Relaxed structures: Sc2InAlN4

In Sc2InAlN4, every Al atom was replaced by Ga or Y. Each began in the structure of Sc2InAlN4, and the atoms and the lattice relaxed within its symmetry.

Sc2InAlN4 (P4mm), relaxed in BEEF-vdW (VASP):
{"group": "P4mm", "cell": {"a": 3.191, "c": 8.91}, "sites": [["Al", "1b", 0.5, 0.5, 0.7536], ["In", "1a", 0, 0, 0.5058], ["N", "1a", 0, 0, 0.2422], ["N", "1a", 0, 0, 0.7552], ["N", "1b", 0.5, 0.5, 0.5222], ["N", "1b", 0.5, 0.5, 0.9897], ["Sc", "1a", 0, 0, 0.9887], ["Sc", "1b", 0.5, 0.5, 0.2426]]}

Sc2InGaN4 (P4mm), unstable to distortion according to a learned potential, relaxed in HSE06 (VASP):
{"group": "P4mm", "cell": {"a": 3.186, "c": 8.868}, "sites": [["Ga", "1b", 0.5, 0.5, 0.7529], ["In", "1a", 0, 0, 0.5053], ["N", "1a", 0, 0, 0.2439], ["N", "1a", 0, 0, 0.7528], ["N", "1b", 0.5, 0.5, 0.5137], ["N", "1b", 0.5, 0.5, 0.9948], ["Sc", "1a", 0, 0, 0.9905], ["Sc", "1b", 0.5, 0.5, 0.2462]]}

Sc2InGaN4 (P4mm), unstable to distortion according to a learned potential, relaxed in BEEF-vdW (VASP):
{"group": "P4mm", "cell": {"a": 3.22, "c": 8.98}, "sites": [["Ga", "1b", 0.5, 0.5, 0.7533], ["In", "1a", 0, 0, 0.5048], ["N", "1a", 0, 0, 0.2422], ["N", "1a", 0, 0, 0.7541], ["N", "1b", 0.5, 0.5, 0.5138], ["N", "1b", 0.5, 0.5, 0.9969], ["Sc", "1a", 0, 0, 0.9911], ["Sc", "1b", 0.5, 0.5, 0.2437]]}

Sc2InYN4 (P4mm), relaxed in HSE06 (VASP):
{"group": "P4mm", "cell": {"a": 3.285, "c": 9.277}, "sites": [["In", "1a", 0, 0, 0.49], ["N", "1a", 0, 0, 0.2437], ["N", "1a", 0, 0, 0.7629], ["N", "1b", 0.5, 0.5, 0.0105], ["N", "1b", 0.5, 0.5, 0.4909], ["Sc", "1a", 0, 0, 0.007], ["Sc", "1b", 0.5, 0.5, 0.2447], ["Y", "1b", 0.5, 0.5, 0.7503]]}

Sc2InYN4 (P4mm), relaxed in BEEF-vdW (VASP):
{"group": "P4mm", "cell": {"a": 3.31, "c": 9.413}, "sites": [["In", "1a", 0, 0, 0.4872], ["N", "1a", 0, 0, 0.242], ["N", "1a", 0, 0, 0.7686], ["N", "1b", 0.5, 0.5, 0.0115], ["N", "1b", 0.5, 0.5, 0.4914], ["Sc", "1a", 0, 0, 0.0065], ["Sc", "1b", 0.5, 0.5, 0.2414], ["Y", "1b", 0.5, 0.5, 0.7513]]}
